Relaxed structures: GeNO2

In GeNO2, one Ge atom in 8 (site 2 of 2) was replaced by P, Ga or As. All runs used one cell of 32 atoms, in which the atoms and the lattice relaxed.

GeNO2 (Pm), relaxed in rVV10:
{"group": "Pm", "cell": {"a": 4.976, "b": 3.018, "c": 8.056, "beta": 105.59}, "sites": [["Ge", "1a", 0.603, 0, 0.2375], ["Ge", "1a", 0.9916, 0, 0.9801], ["N", "1a", 0.1281, 0, 0.575], ["N", "1a", 0.3561, 0, 0.6326], ["O", "1a", 0.3639, 0, 0.0266], ["O", "1a", 0.9345, 0, 0.1905], ["O", "1b", 0.5688, 0.5, 0.3512], ["O", "1b", 0.8643, 0.5, 0.8645]]}

GeNO2 (Pm), relaxed in r2SCAN+D3(BJ):
{"group": "Pm", "cell": {"a": 4.921, "b": 2.972, "c": 8.189, "beta": 104.37}, "sites": [["Ge", "1a", 0.601, 0, 0.2329], ["Ge", "1a", 0.9993, 0, 0.9856], ["N", "1a", 0.1255, 0, 0.5661], ["N", "1a", 0.3443, 0, 0.6387], ["O", "1a", 0.3665, 0, 0.0326], ["O", "1a", 0.9288, 0, 0.1853], ["O", "1b", 0.5648, 0.5, 0.3409], ["O", "1b", 0.8801, 0.5, 0.8759]]}

Ga substituting for Ge (site 2 of 2) in GeNO2 (Pm), 1 in 8, spin-polarized, relaxed in rVV10:
32
Lattice="-4.9758 6.0424 -0.0007 -4.9758 -6.0424 -0.0007 2.8033 0 7.797" pbc="T T T"
O -3.191 0 0.144
O -3.231 -3.092 0.214
O -8.178 0 0.202
O -3.231 3.092 0.214
O -5.73 -2.998 1.466
O -5.654 0 1.488
O -0.722 0 1.453
O -5.73 2.998 1.466
Ge -2.482 0 1.798
Ge -2.511 -3.039 1.886
Ge -2.511 3.039 1.886
Ga -7.469 0 2.013
O -2.914 -1.486 2.686
O -2.914 1.486 2.686
O -2.944 -4.449 2.826
O -2.944 4.449 2.826
N -5.575 -3.054 4.465
N -5.578 0 4.455
N -0.603 0 4.452
N -5.575 3.054 4.465
N -4.559 0 4.88
N 0.41 0 4.893
N -4.61 -2.998 4.999
N -4.61 2.998 4.999
O -2.562 -4.531 6.73
O -2.532 -1.511 6.734
O -2.532 1.511 6.734
O -2.562 4.531 6.73
Ge -2.186 -3.024 7.63
Ge -7.13 0 7.613
Ge -2.165 0 7.642
Ge -2.186 3.024 7.63

Ga substituting for Ge (site 2 of 2) in GeNO2 (Pm), 1 in 8, spin-polarized, relaxed in r2SCAN+D3(BJ):
32
Lattice="-4.9496 5.9538 -0.0246 -4.9496 -5.9538 -0.0246 2.826 0 7.9162" pbc="T T T"
O -3.145 0 0.147
O -3.237 -3.156 0.249
O -8.172 0 0.235
O -3.237 3.156 0.249
O -5.73 -3.01 1.412
O -5.589 0 1.427
O -5.73 3.01 1.412
O -0.755 0 1.461
Ge -2.486 0 1.778
Ge -2.485 -2.998 1.857
Ge -2.485 2.998 1.857
Ga -7.285 0 2.062
O -2.918 -1.472 2.617
O -2.918 1.472 2.617
O -2.876 -4.385 2.793
O -2.876 4.385 2.793
N -5.583 0 4.342
N -5.472 -3.008 4.47
N -0.633 0 4.489
N -5.472 3.008 4.47
N 0.377 0 4.906
N -4.706 0 4.994
N -4.564 -2.958 5.076
N -4.564 2.958 5.076
O -2.471 -4.473 6.878
O -2.405 -1.496 6.889
O -2.405 1.496 6.889
O -2.471 4.473 6.878
Ge -2.12 -2.986 7.77
Ge -2.062 0 7.772
Ge 2.778 0 7.785
Ge -2.12 2.986 7.77

As substituting for Ge (site 2 of 2) in GeNO2 (Pm), 1 in 8, spin-polarized, relaxed in rVV10:
32
Lattice="-4.9441 6.1408 0.0041 -4.9441 -6.1408 0.0041 2.7777 0 7.7929" pbc="T T T"
O -3.172 -3.022 0.153
O -3.272 0 0.184
O -3.172 3.022 0.153
O -8.106 0 0.318
O -0.75 0 1.445
O -5.653 -3.109 1.46
O -5.754 0 1.53
O -5.653 3.109 1.46
Ge -2.462 -2.996 1.805
Ge -2.503 0 1.803
Ge -2.462 2.996 1.805
As -7.489 0 2.033
O -2.897 -1.494 2.692
O -2.897 1.494 2.692
O -2.928 -4.424 2.763
O -2.928 4.424 2.763
N -5.525 -3.092 4.498
N -5.545 0 4.536
N -0.642 0 4.548
N -5.525 3.092 4.498
N -4.512 -3.066 4.937
N -4.518 0 4.942
N 0.41 0 4.887
N -4.512 3.066 4.937
O -2.477 -4.617 6.737
O -2.477 4.617 6.737
O -2.615 -1.535 6.776
O -2.615 1.535 6.776
Ge -2.152 -3.068 7.615
Ge -7.08 0 7.642
Ge -2.152 3.068 7.615
Ge -2.255 0 7.651
